Trigonal TaPt4S6Se4 from first principles

TaPt4S6Se4 was modelled from TaSn4S6Se4 (P3m1; itself made from SnS2 by substitution) by replacing Sn by Pt.

Structure relaxed by r2SCAN+rVV10 in the program VASP. Also run on that structure: the hybrid HSE06 (VASP) and LDA (GPAW). Relaxed separately: rev-vdW-DF2 (VASP).

Computing times, on virtual CPUs of a shared Intel Xeon server
Method | k-points | One run
r2SCAN+rVV10 (VASP) | 11×11×1 | not given
rev-vdW-DF2 (VASP) | 11×11×1 | not given
LDA (GPAW) | 11×11×1 | 2.6 min on 4 CPUs
LAK (VASP) | 11×11×1 | not given
HSE06 (VASP) | 10×10×1 | not given
One run is the wall time to compute the 15-atom cell from scratch, at fixed geometry with those k-points, plus any analysis of its bands, orbitals and charges, which differs between methods. HSE06 (VASP) takes its exact exchange from every second k-point along each axis.

The formation energy's elemental references include the S8 molecule. HSE06 tends to make a metal's bands too wide and its moments too large, so a GGA is often nearer to measurement. The density of states is a broadened average over interpolated bands, and can be 20% or more from the value at the Fermi level itself.

The crystal is trigonal (P3m1). Its primitive cell in fractional coordinates:
a, b, c = 3.578, 3.578, 27.401 Å; α, β, γ = 90°, 90°, 120°
S 0.3333 0.6667 0.0525
S 0.6667 0.3333 0.1476
S 0.3333 0.6667 0.2362
S 0.6667 0.3333 0.5489
S 0.6667 0.3333 0.7648
S 0.3333 0.6667 0.8535
Se 0.6667 0.3333 0.3397
Se 0.3333 0.6667 0.4409
Se 0.3333 0.6667 0.6592
Se 0.6667 0.3333 0.9576
Pt 0 0 0.0076
Pt 0 0 0.1918
Pt 0 0 0.3902
Pt 0 0 0.8092
Ta 0 0 0.6003

Method | Formation energy (eV/atom) | Volume per atom (Å³) | Density of states within 0.4 eV of E_F (states/eV per atom)
r2SCAN+rVV10 | −0.585 | 20.26 | 0.19
HSE06 | n/a | n/a | 0.12
rev-vdW-DF2 | −0.523 | 19.81 | 0.26
LDA | n/a | n/a | 0.23

It has no band gap in r2SCAN+rVV10. It has none in HSE06 either.